Monoclinic MgIn2Ru3Co6C3 from first principles

This crystal was derived from MgRuCo2C (P4/mmm) by replacing 66.7% of the Mg by In in an ordered pattern.

Structure relaxed by PBEsol in our DFT code. Also run on that structure: the hybrid HSE06 (our DFT code). Relaxed separately: the machine-learned potential PET-OMat-S.

Computing times, on virtual CPUs of a shared AMD EPYC server
Method | k-points | One run
PBEsol (our DFT code) | 7×7×5 | 2.3 min on 2 CPUs
r2SCAN (VASP) | 7×7×5 | not given
HSE06 (our DFT code) | 7×7×5 | 2.4 min on 16 CPUs
HISS (our DFT code) | 7×7×5 | 4.8 min on 16 CPUs
PET-OMat-S | n/a | 1 s on 1 CPU
PBEsol+DMFT (w2dynamics) | 8×8×6 | not given
One run is the wall time to compute the 15-atom cell from scratch, at fixed geometry with those k-points, plus any analysis of its bands, orbitals and charges, which differs between methods. DMFT's k-points and times are for primitive cells, which can have fewer atoms, and one run covers its bands and all the iterations of its loop.

The formation energy's elemental references include diamond-cubic C. HSE06 tends to make a metal's bands too wide and its moments too large, so a GGA is often nearer to measurement. The spins were started parallel, and another order may lie lower.

The crystal is monoclinic (C2/m). Its primitive cell in POSCAR format:
MgIn2Ru3Co6C3
1.0
-3.8094 3.8094 0
3.8097 0.0003 -3.9925
-3.8097 -3.8097 -3.9923
C Mg In Co Ru
3 1 2 6 3
Direct
0.6667 0.3335 0.1651
0 0 0.5
0.3333 0.6665 0.8349
0 0 0
0.3332 0.6663 0.3327
0.6668 0.3337 0.6673
0.5 0.5 0
0.8337 0.1668 0.3326
0.1663 0.8332 0.6674
0 0.5 0
0.3331 0.1668 0.3326
0.6669 0.8332 0.6674
0.8341 0.6682 0.3317
0.1659 0.3318 0.6683
0.5 0 0

Property | PBEsol | HSE06 | PET-OMat-S
Formation energy (eV/atom) | −0.030 | n/a | −0.015
Spin moment per atom (μB) | 0.24 | 0.44 | n/a
Volume per atom (Å³) | 11.59 | n/a | 12.01
Bulk modulus (GPa) | n/a | n/a | 200

It has no band gap in PBEsol, and the states at the Fermi level are mainly Co d and Ru d. It has none in HSE06 or HISS either. Dynamical mean-field theory (PBEsol+DMFT in w2dynamics; U = 7.3 eV and J = 0.88 eV on Co d; U = 4.7 eV and J = 0.62 eV on Ru d) describes the paramagnet at 600 K. Such results depend on U and J. The paramagnet is a Fermi liquid. It has a mass enhancement of 1.9 and no large unscreened d moment.

At 0 K, PBEsol finds no imaginary vibration at the zone centre. Its PBEsol energy of mixing from MgRuCo2C and InRuCo2C in the P4/mmm structure is −6 meV/atom.